Relaxed structures: SrTiO3

Films of SrTiO3 with (010) faces were cut to different thicknesses. Each has the bulk's composition, and bare surfaces. Indices refer to the conventional cell of the ordered crystal (P21/m). The in-plane lattice was held at the bulk's, and all atoms relaxed.

SrTiO3 (P21/m), relaxed in HSE06 (VASP):
{"group": "P2_1/m", "cell": {"a": 5.814, "b": 3.845, "c": 7.882, "beta": 111.49}, "sites": [["O", "2e", 0.0396, 0.75, 0.7781], ["O", "2e", 0.452, 0.75, 0.6441], ["O", "2e", 0.459, 0.25, 0.8915], ["Sr", "2e", 0.2534, 0.75, 0.3109], ["Ti", "2e", 0.3597, 0.75, 0.8385]]}

SrTiO3 (P21/m), relaxed in PBEsol (VASP):
{"group": "P2_1/m", "cell": {"a": 5.776, "b": 3.834, "c": 7.843, "beta": 111.25}, "sites": [["O", "2e", 0.0348, 0.75, 0.7792], ["O", "2e", 0.4497, 0.75, 0.641], ["O", "2e", 0.4601, 0.25, 0.8902], ["Sr", "2e", 0.2552, 0.75, 0.3094], ["Ti", "2e", 0.3582, 0.75, 0.8383]]}

The (010) surface of SrTiO3 (P21/m), 3.8 Å film, relaxed in HSE06 (VASP):
10
Lattice="7.8819 -0.0202 0 -2.1178 5.4153 0 0 0 14.9171" pbc="T T F"
O -0.395 2.763 6.346
Sr 1.866 1.567 6.5
O 4.177 2.266 6.581
O 6.158 0.127 6.919
Ti 5.889 1.818 6.891
Ti -0.125 3.577 8.026
O -0.394 5.268 7.998
O 1.587 3.129 8.336
Sr 3.898 3.828 8.417
O 6.159 2.632 8.571

The (010) surface of SrTiO3 (P21/m), 3.8 Å film, relaxed in PBEsol (VASP):
10
Lattice="7.8434 -0.0001 0 -2.0937 5.3833 0 0 0 14.9171" pbc="T T F"
O -0.382 2.785 6.346
Sr 1.842 1.549 6.531
O 4.142 2.252 6.591
O 6.185 0.127 6.856
Ti 5.875 1.824 6.871
Ti -0.126 3.559 8.046
O -0.435 5.256 8.061
O 1.608 3.131 8.327
Sr 3.908 3.834 8.386
O 6.132 2.598 8.572

The (010) surface of SrTiO3 (P21/m), 3.8 Å film, relaxed in r2SCAN (VASP):
10
Lattice="7.8425 -0.045 0 -2.1242 5.4223 0 0 0 14.9171" pbc="T T F"
O -0.413 2.835 6.339
Sr 1.801 1.53 6.536
O 4.129 2.209 6.589
O 6.226 0.097 6.807
Ti 5.867 1.788 6.859
Ti -0.149 3.589 8.058
O -0.508 5.281 8.11
O 1.589 3.169 8.328
Sr 3.917 3.847 8.381
O 6.131 2.542 8.578

The (010) surface of SrTiO3 (P21/m), 5.8 Å film, relaxed in HSE06 (VASP):
15
Lattice="7.8819 -0.0202 0 -2.1178 5.4153 0 0 0 16.8342" pbc="T T F"
O 4.125 2.212 6.316
Sr 1.812 1.442 6.547
O -0.356 2.911 6.544
O 6.298 0.258 6.693
Ti 5.865 1.912 6.654
O 5.878 2.621 8.417
O 1.616 2.918 8.417
Ti -0.13 3.498 8.417
Sr 3.814 4.022 8.417
O -0.211 5.262 8.417
O 6.298 0.258 10.141
Ti 5.865 1.912 10.18
Sr 1.812 1.442 10.287
O -0.356 2.911 10.29
O 4.125 2.212 10.518

The (010) surface of SrTiO3 (P21/m), 5.8 Å film, relaxed in PBEsol (VASP):
15
Lattice="7.8434 -0.0001 0 -2.0937 5.3833 0 0 0 16.8342" pbc="T T F"
O 4.088 2.208 6.341
O -0.341 2.911 6.538
Sr 1.789 1.434 6.558
O 6.3 0.258 6.698
Ti 5.846 1.919 6.655
O 5.855 2.622 8.417
O 1.625 2.902 8.417
Ti -0.127 3.486 8.417
Sr 3.803 4.002 8.417
O -0.201 5.261 8.417
O 6.3 0.258 10.136
Ti 5.846 1.919 10.179
Sr 1.789 1.434 10.276
O -0.341 2.911 10.296
O 4.088 2.208 10.493

The (010) surface of SrTiO3 (P21/m), 5.8 Å film, relaxed in r2SCAN (VASP):
15
Lattice="7.8425 -0.045 0 -2.1242 5.4223 0 0 0 16.8342" pbc="T T F"
O 4.078 2.152 6.324
Sr 1.728 1.406 6.533
O -0.386 2.979 6.515
Ti 5.84 1.89 6.644
O 6.379 0.244 6.691
O 5.841 2.584 8.417
O 1.585 2.904 8.417
Ti -0.152 3.522 8.417
Sr 3.789 4.001 8.417
O -0.23 5.295 8.417
O 6.379 0.244 10.143
Ti 5.84 1.89 10.191
Sr 1.728 1.406 10.301
O -0.386 2.979 10.319
O 4.078 2.152 10.51

The (010) surface of SrTiO3 (P21/m), 7.7 Å film, relaxed in HSE06 (VASP):
20
Lattice="7.8819 -0.0202 0 -2.1178 5.4153 0 0 0 18.7513" pbc="T T F"
O 4.146 2.155 6.411
Sr 1.816 1.389 6.53
O -0.399 2.93 6.49
O 6.409 0.235 6.71
Ti 5.891 1.871 6.748
O 1.642 2.941 8.31
Ti -0.088 3.491 8.306
Sr 3.854 3.971 8.351
O -0.215 5.239 8.364
O 5.983 2.53 8.517
O -0.218 2.865 10.234
O 5.979 0.156 10.387
Sr 1.91 1.424 10.401
Ti 5.852 1.904 10.445
O 4.122 2.454 10.441
Ti -0.127 3.524 12.004
O -0.645 5.16 12.042
Sr 3.948 4.006 12.221
O 6.163 2.465 12.261
O 1.618 3.24 12.34

The (010) surface of SrTiO3 (P21/m), 7.7 Å film, relaxed in PBEsol (VASP):
20
Lattice="7.8434 -0.0001 0 -2.0937 5.3833 0 0 0 18.7513" pbc="T T F"
O 4.116 2.142 6.43
O -0.381 2.943 6.489
Sr 1.787 1.381 6.551
O 6.439 0.247 6.72
Ti 5.879 1.883 6.751
O 1.655 2.927 8.322
Ti -0.079 3.485 8.312
Sr 3.849 3.957 8.347
O -0.196 5.243 8.388
O 5.957 2.542 8.52
O -0.207 2.842 10.231
O 5.946 0.14 10.363
Sr 1.901 1.426 10.404
Ti 5.829 1.898 10.439
O 4.095 2.456 10.43
Ti -0.129 3.5 12
O -0.69 5.136 12.032
Sr 3.962 4.002 12.201
O 6.131 2.441 12.262
O 1.634 3.242 12.321

The (010) surface of SrTiO3 (P21/m), 7.7 Å film, relaxed in r2SCAN (VASP):
20
Lattice="7.8425 -0.045 0 -2.1242 5.4223 0 0 0 18.7513" pbc="T T F"
O 4.142 1.997 6.407
O -0.456 3.1 6.469
Sr 1.676 1.224 6.561
O 6.694 0.286 6.742
Ti 5.914 1.861 6.735
O 1.622 2.869 8.296
Ti -0.084 3.507 8.331
Sr 3.82 3.942 8.284
O 5.944 2.529 8.506
O -0.148 5.261 8.488
O -0.226 2.848 10.246
O 5.866 0.116 10.264
Ti 5.802 1.87 10.421
Sr 1.898 1.436 10.467
O 4.097 2.508 10.455
Ti -0.196 3.516 12.016
O -0.975 5.092 12.01
Sr 4.042 4.153 12.19
O 6.174 2.278 12.282
O 1.577 3.38 12.344
